Relaxed structures: Ga6InAlN8

One point defect at a time was put into Ga6InAlN8: N vacancy (next to 3 Ga and 1 In); N vacancy (next to 1 Al and 3 Ga). The perfect cell has 32 atoms. Its lattice was held, and the atoms relaxed.

A neutral N vacancy (next to 3 Ga and 1 In) in Ga6InAlN8 (P-42m), 32-atom cell, spin-polarized, relaxed in PBEsol (VASP):
31
Lattice="-4.5445 4.5445 0 -4.5445 -4.5445 0 4.5445 0 9.0715" pbc="T T T"
Ga -2.26 -2.26 0.012
Al -4.525 0.02 0.032
N -3.398 -1.086 1.112
N -5.631 1.147 1.112
N -1.077 1.13 1.053
N -3.414 3.468 1.053
Ga -4.529 -2.257 2.208
Ga -6.802 0.015 2.208
Ga -2.24 0.06 2.209
Ga -4.484 2.305 2.209
N -3.353 -3.353 3.326
N -5.744 -1.199 3.299
N -3.313 1.232 3.308
In -0.221 -0.221 4.319
In -4.53 0.015 4.535
Ga -2.363 -2.363 4.647
Ga -2.256 2.289 4.551
N 1.162 -1.186 5.722
N -1.186 1.162 5.722
N -1.204 -3.351 5.81
N -3.351 -1.204 5.81
Ga 0.013 -2.251 6.879
Ga -2.251 0.013 6.879
Ga 2.231 -0.022 6.867
Ga -0.022 2.231 6.867
N -1.081 -1.081 8.014
N -3.421 1.124 7.996
N 1.109 1.109 8.008
N -1.112 3.432 7.982
Al -4.537 0.007 9.045
Ga -2.258 -2.258 9.052

A neutral N vacancy (next to 1 Al and 3 Ga) in Ga6InAlN8 (P-42m), 32-atom cell, spin-polarized, relaxed in PBEsol (VASP):
31
Lattice="-4.5445 4.5445 0 -4.5445 -4.5445 0 4.5445 0 9.0715" pbc="T T T"
Ga -2.286 -2.259 0.023
Al -4.556 0.011 0.011
Ga -2.272 2.272 0.011
Al -4.542 4.542 0.003
N -5.646 1.102 1.086
N -1.106 1.106 1.063
N -3.439 3.439 1.072
Ga -4.534 -2.247 2.155
Ga -6.822 -0.003 2.194
Ga -2.298 -0.01 2.155
Ga -4.542 2.277 2.194
N -3.336 -3.313 3.275
N -5.753 -1.211 3.288
N -1.231 -1.209 3.275
N -3.334 1.208 3.288
Ga -2.273 -2.272 4.537
In -4.539 -0.006 4.541
In -0.005 0.005 4.516
Ga -2.269 2.269 4.536
N -1.212 -3.333 5.78
N -3.326 -1.218 5.795
N 1.208 -1.208 5.771
N -1.208 1.208 5.779
Ga 0.007 -2.274 6.878
Ga -2.262 0 6.888
Ga 2.274 -0.007 6.878
Ga 0 2.262 6.888
N -1.087 -1.112 8.02
N -3.437 1.104 8.005
N 1.112 1.087 8.02
N -1.104 3.437 8.005
